Relaxed structures: TiPtSi2

In TiPtSi2, every Ti atom was replaced by Zr or Nb. Each began in the structure of TiPtSi2, and the atoms and the lattice relaxed within its symmetry.

ZrPtSi2 (Pmma), held on the lattice of TiPtSi2, relaxed in LDA (VASP):
{"group": "Pmma", "cell": {"a": 6.94, "b": 3.768, "c": 4.21}, "sites": [["Pt", "2d", 0, 0.5, 0.5], ["Si", "2e", 0.25, 0, 0.4874], ["Si", "2f", 0.25, 0.5, 0.9507], ["Zr", "2a", 0, 0, 0]]}
